Relaxed structures: CrN2

One point defect at a time was put into CrN2: Cr vacancy; N interstitial. The perfect cell has 36 atoms. Its lattice was held, and the atoms relaxed.

CrN2 (P-6m2), relaxed in r2SCAN+rVV10:
{"group": "P-6m2", "cell": {"a": 2.699, "c": 3.676}, "sites": [["Cr", "1a", 0, 0, 0], ["N", "2i", "2/3", "1/3", 0.3169]]}

A neutral Cr vacancy in CrN2 (P-6m2), 36-atom cell, relaxed in r2SCAN:
{"group": "R32", "cell": {"a": 9.376, "c": 11.035}, "sites": [["Cr", "6c", 0, 0, 0.3336], ["Cr", "9d", 0, 0.5018, 0], ["Cr", "18f", 0.0032, 0.4999, 0.6669], ["N", "18f", 0.0001, 0.1781, 0.1091], ["N", "18f", 0.0004, 0.6686, 0.8937], ["N", "18f", 0.0008, 0.1655, 0.4393], ["N", "18f", 0.0015, 0.1711, 0.2245]]}

A neutral Cr vacancy in CrN2 (P-6m2), 36-atom cell, relaxed in PBEsol:
{"group": "R32", "cell": {"a": 9.295, "c": 11.046}, "sites": [["Cr", "6c", 0, 0, 0.3334], ["Cr", "9d", 0, 0.5015, 0], ["Cr", "18f", 0.003, 0.5001, 0.6669], ["N", "18f", 0.0001, 0.178, 0.8911], ["N", "18f", 0.0003, 0.6682, 0.8935], ["N", "18f", 0.0006, 0.1654, 0.4394], ["N", "18f", 0.0013, 0.1709, 0.2243]]}

A neutral Cr vacancy in CrN2 (P-6m2), 36-atom cell, relaxed in r2SCAN+rVV10:
{"group": "R32", "cell": {"a": 9.35, "c": 11.029}, "sites": [["Cr", "6c", 0, 0, 0.3336], ["Cr", "9d", 0, 0.5017, 0], ["Cr", "18f", 0.0034, 0.5001, 0.6669], ["N", "18f", 0, 0.1774, 0.109], ["N", "18f", 0.0004, 0.6685, 0.8937], ["N", "18f", 0.0007, 0.1656, 0.4392], ["N", "18f", 0.0013, 0.1708, 0.2245]]}

A neutral N interstitial in CrN2 (P-6m2), 36-atom cell, spin-polarized, relaxed in r2SCAN (doubtful: the result may have an error that comes from the set-up or the analysis):
{"group": "C2", "cell": {"a": 9.134, "b": 9.376, "c": 6.545, "beta": 92.15}, "sites": [["Cr", "2b", 0, 0.1669, 0.5], ["Cr", "2b", 0, 0.6667, 0.5], ["Cr", "4c", 0.0834, 0.4184, 0.3333], ["Cr", "4c", 0.0909, 0.9168, 0.3492], ["Cr", "4c", 0.1676, 0.6681, 0.1646], ["Cr", "4c", 0.1727, 0.1753, 0.1742], ["Cr", "4c", 0.2382, 0.4165, 0.9935], ["N", "2a", 0, 0.9421, 0], ["N", "4c", 0.0203, 0.2506, 0.7715], ["N", "4c", 0.0213, 0.7494, 0.7682], ["N", "4c", 0.0599, 0.5022, 0.0619], ["N", "4c", 0.0956, 0.0076, 0.0978], ["N", "4c", 0.1007, 0.5011, 0.6], ["N", "4c", 0.1053, 0.0006, 0.6127], ["N", "4c", 0.1412, 0.2495, 0.8951], ["N", "4c", 0.1437, 0.7511, 0.891], ["N", "4c", 0.188, 0.2527, 0.4417], ["N", "4c", 0.1897, 0.7495, 0.4391], ["N", "4c", 0.2189, 0.5014, 0.7175], ["N", "4c", 0.2278, 0.0014, 0.7333]]}

A neutral N interstitial in CrN2 (P-6m2), 36-atom cell, spin-polarized, relaxed in PBEsol (doubtful: the result may have an error that comes from the set-up or the analysis):
37
Lattice="5.3666 0 3.6818 -2.6833 4.6476 3.6818 -2.6833 -4.6476 3.6818" pbc="T T T"
N -0.046 1.549 2.442
N -1.379 -0.745 2.482
N 1.237 -0.724 2.853
Cr -1.391 2.32 3.526
Cr -1.375 -2.304 3.632
Cr 1.283 -2.338 3.74
Cr 2.662 0.045 3.738
Cr -0.111 0.056 3.704
N -1.437 3.938 4.411
N -2.728 -3.081 4.782
N -0.057 -3.11 4.826
N -1.411 -0.76 4.804
N 4.002 -0.735 4.822
N -2.716 1.6 4.779
N -0.053 1.564 4.82
N 2.637 1.588 4.806
N 1.289 -0.752 4.893
N -0.903 3.62 5.473
N 2.636 -3.045 6.142
N -1.376 -0.758 6.14
N -4.071 -0.74 6.053
N -2.702 1.604 6.12
N 2.626 1.57 6.14
N 1.303 3.911 6.126
N -0.061 -3.095 6.167
N 1.295 -0.751 6.199
N -0.039 1.553 6.169
Cr 2.58 -4.58 7.242
Cr -2.7 0.058 7.206
Cr -1.4 -2.31 7.316
Cr 1.292 -2.293 7.314
Cr -0.035 0.02 7.314
Cr 2.632 0.028 7.314
Cr 1.301 2.368 7.312
N 1.298 -0.746 8.429
N -1.364 -0.743 8.459
N -0.031 1.571 8.488

A neutral N interstitial in CrN2 (P-6m2), 36-atom cell, spin-polarized, relaxed in r2SCAN+rVV10 (doubtful: the result may have an error that comes from the set-up or the analysis):
{"group": "C2", "cell": {"a": 9.122, "b": 9.35, "c": 6.531, "beta": 92.03}, "sites": [["Cr", "2b", 0, 0.1668, 0.5], ["Cr", "2b", 0, 0.6667, 0.5], ["Cr", "4c", 0.0834, 0.4184, 0.3333], ["Cr", "4c", 0.0909, 0.9168, 0.3492], ["Cr", "4c", 0.1676, 0.6681, 0.1645], ["Cr", "4c", 0.1727, 0.1753, 0.1741], ["Cr", "4c", 0.2382, 0.4165, 0.9935], ["N", "2a", 0, 0.9418, 0], ["N", "4c", 0.0202, 0.2506, 0.7715], ["N", "4c", 0.0213, 0.7494, 0.7681], ["N", "4c", 0.0599, 0.5022, 0.0619], ["N", "4c", 0.0955, 0.0077, 0.0976], ["N", "4c", 0.1007, 0.5011, 0.6], ["N", "4c", 0.1052, 0.0006, 0.6129], ["N", "4c", 0.1411, 0.2494, 0.8951], ["N", "4c", 0.1437, 0.7512, 0.891], ["N", "4c", 0.188, 0.2527, 0.4418], ["N", "4c", 0.1897, 0.7494, 0.4391], ["N", "4c", 0.219, 0.5015, 0.7176], ["N", "4c", 0.2278, 0.0014, 0.7334]]}
